Relaxed structures: CdZnS2

In CdZnS2, a fraction x of the Cd atoms was replaced by Mg. Every composition used one cell of 8 atoms with 2 of these sites, and the atoms and the lattice relaxed.

CdZnS2 (Cm), relaxed in BEEF-vdW (VASP):
{"group": "Cm", "cell": {"a": 13.374, "b": 4.018, "c": 7.049, "beta": 99.63}, "sites": [["Cd", "2a", 0.243, 0, 0.7334], ["Cd", "2a", 0.4998, 0.5, 0.9998], ["S", "2a", 0.172, 0.5, 0.5271], ["S", "2a", 0.1953, 0, 0.0729], ["S", "2a", 0.4289, 0.5, 0.3186], ["S", "2a", 0.4379, 0, 0.7863], ["Zn", "2a", 0.2485, 0.5, 0.2459], ["Zn", "2a", 0.492, 0, 0.4839]]}

CdZnS2 (Cm), relaxed in HSEsol (our DFT code):
{"group": "Cm", "cell": {"a": 13.075, "b": 3.929, "c": 6.88, "beta": 99.69}, "sites": [["Cd", "2a", 0.2433, 0, 0.7334], ["Cd", "2a", 0.4998, 0.5, 0.9998], ["S", "2a", 0.1726, 0.5, 0.5285], ["S", "2a", 0.1946, 0, 0.0714], ["S", "2a", 0.4291, 0.5, 0.3178], ["S", "2a", 0.4377, 0, 0.7877], ["Zn", "2a", 0.2482, 0.5, 0.2452], ["Zn", "2a", 0.4921, 0, 0.484]]}

CdZnS2 (Cm), relaxed in optB88-vdW (SIESTA):
{"group": "Cm", "cell": {"a": 13.358, "b": 4.015, "c": 7.035, "beta": 99.63}, "sites": [["Cd", "2a", 0.2431, 0, 0.7345], ["Cd", "2a", 0.4995, 0.5, 0.9983], ["S", "2a", 0.1729, 0.5, 0.5296], ["S", "2a", 0.1943, 0, 0.072], ["S", "2a", 0.4293, 0.5, 0.317], ["S", "2a", 0.4374, 0, 0.7872], ["Zn", "2a", 0.2483, 0.5, 0.2458], ["Zn", "2a", 0.4924, 0, 0.4836]]}

MgCdZn2S4 (Cm), relaxed in r2SCAN (our DFT code):
{"group": "Cm", "cell": {"a": 13.057, "b": 3.928, "c": 6.864, "beta": 99.77}, "sites": [["Cd", "2a", 0.2456, 0, 0.7375], ["Mg", "2a", 0.4991, 0.5, 0.9965], ["S", "2a", 0.1731, 0.5, 0.529], ["S", "2a", 0.1889, 0, 0.0717], ["S", "2a", 0.4295, 0.5, 0.3096], ["S", "2a", 0.4424, 0, 0.7965], ["Zn", "2a", 0.2475, 0.5, 0.2437], ["Zn", "2a", 0.4914, 0, 0.4835]]}

MgCdZn2S4 (Cm), relaxed in PBEsol (our DFT code):
{"group": "Cm", "cell": {"a": 12.976, "b": 3.905, "c": 6.826, "beta": 99.78}, "sites": [["Cd", "2a", 0.2452, 0, 0.7375], ["Mg", "2a", 0.4989, 0.5, 0.9964], ["S", "2a", 0.1732, 0.5, 0.5296], ["S", "2a", 0.1897, 0, 0.0718], ["S", "2a", 0.4296, 0.5, 0.3108], ["S", "2a", 0.4416, 0, 0.7946], ["Zn", "2a", 0.2477, 0.5, 0.2441], ["Zn", "2a", 0.4915, 0, 0.4833]]}

MgCdZn2S4 (Cm), relaxed in BEEF-vdW (VASP):
{"group": "Cm", "cell": {"a": 13.236, "b": 3.984, "c": 6.946, "beta": 99.83}, "sites": [["Cd", "2a", 0.246, 0, 0.7376], ["Mg", "2a", 0.499, 0.5, 0.9964], ["S", "2a", 0.1734, 0.5, 0.529], ["S", "2a", 0.1875, 0, 0.0709], ["S", "2a", 0.4297, 0.5, 0.3077], ["S", "2a", 0.4433, 0, 0.7994], ["Zn", "2a", 0.2473, 0.5, 0.2425], ["Zn", "2a", 0.4913, 0, 0.4845]]}

MgCdZn2S4 (Cm), relaxed in HSEsol (our DFT code):
{"group": "Cm", "cell": {"a": 12.974, "b": 3.905, "c": 6.817, "beta": 99.82}, "sites": [["Cd", "2a", 0.2454, 0, 0.7375], ["Mg", "2a", 0.4988, 0.5, 0.9962], ["S", "2a", 0.1737, 0.5, 0.5305], ["S", "2a", 0.189, 0, 0.0707], ["S", "2a", 0.4297, 0.5, 0.3099], ["S", "2a", 0.4415, 0, 0.7959], ["Zn", "2a", 0.2475, 0.5, 0.2436], ["Zn", "2a", 0.4917, 0, 0.4837]]}

MgCdZn2S4 (Cm), relaxed in HSE06 (our DFT code):
{"group": "Cm", "cell": {"a": 13.11, "b": 3.947, "c": 6.882, "beta": 99.84}, "sites": [["Cd", "2a", 0.2457, 0, 0.7378], ["Mg", "2a", 0.4989, 0.5, 0.9959], ["S", "2a", 0.1739, 0.5, 0.5309], ["S", "2a", 0.1881, 0, 0.0703], ["S", "2a", 0.4298, 0.5, 0.3085], ["S", "2a", 0.4419, 0, 0.7975], ["Zn", "2a", 0.2473, 0.5, 0.2432], ["Zn", "2a", 0.4918, 0, 0.484]]}

MgCdZn2S4 (Cm), relaxed in optB88-vdW (SIESTA):
{"group": "Cm", "cell": {"a": 13.239, "b": 3.986, "c": 6.958, "beta": 99.84}, "sites": [["Cd", "2a", 0.2455, 0, 0.7386], ["Mg", "2a", 0.4986, 0.5, 0.9946], ["S", "2a", 0.174, 0.5, 0.5313], ["S", "2a", 0.1876, 0, 0.0707], ["S", "2a", 0.4303, 0.5, 0.3072], ["S", "2a", 0.4421, 0, 0.7979], ["Zn", "2a", 0.2478, 0.5, 0.2438], ["Zn", "2a", 0.4915, 0, 0.484]]}

MgZnS2 (Cm), relaxed in BEEF-vdW (VASP):
{"group": "Cm", "cell": {"a": 13.1, "b": 3.947, "c": 6.847, "beta": 99.96}, "sites": [["Mg", "2a", 0.2451, 0, 0.7349], ["Mg", "2a", 0.4983, 0.5, 0.9933], ["S", "2a", 0.1783, 0.5, 0.5426], ["S", "2a", 0.1886, 0, 0.0601], ["S", "2a", 0.4314, 0.5, 0.3087], ["S", "2a", 0.4352, 0, 0.7973], ["Zn", "2a", 0.2469, 0.5, 0.2432], ["Zn", "2a", 0.4936, 0, 0.4879]]}

MgZnS2 (Cm), relaxed in HSEsol (our DFT code):
{"group": "Cm", "cell": {"a": 12.887, "b": 3.878, "c": 6.749, "beta": 99.86}, "sites": [["Mg", "2a", 0.2448, 0, 0.7345], ["Mg", "2a", 0.4986, 0.5, 0.9949], ["S", "2a", 0.1769, 0.5, 0.5394], ["S", "2a", 0.19, 0, 0.0626], ["S", "2a", 0.4308, 0.5, 0.3109], ["S", "2a", 0.4359, 0, 0.7953], ["Zn", "2a", 0.2471, 0.5, 0.2434], ["Zn", "2a", 0.4933, 0, 0.4869]]}

MgZnS2 (Cm), relaxed in HSE06 (our DFT code):
{"group": "Cm", "cell": {"a": 13.0, "b": 3.914, "c": 6.8, "beta": 99.91}, "sites": [["Mg", "2a", 0.245, 0, 0.735], ["Mg", "2a", 0.4983, 0.5, 0.9939], ["S", "2a", 0.1778, 0.5, 0.5413], ["S", "2a", 0.1891, 0, 0.0612], ["S", "2a", 0.4311, 0.5, 0.3097], ["S", "2a", 0.4355, 0, 0.7963], ["Zn", "2a", 0.247, 0.5, 0.2431], ["Zn", "2a", 0.4936, 0, 0.4874]]}
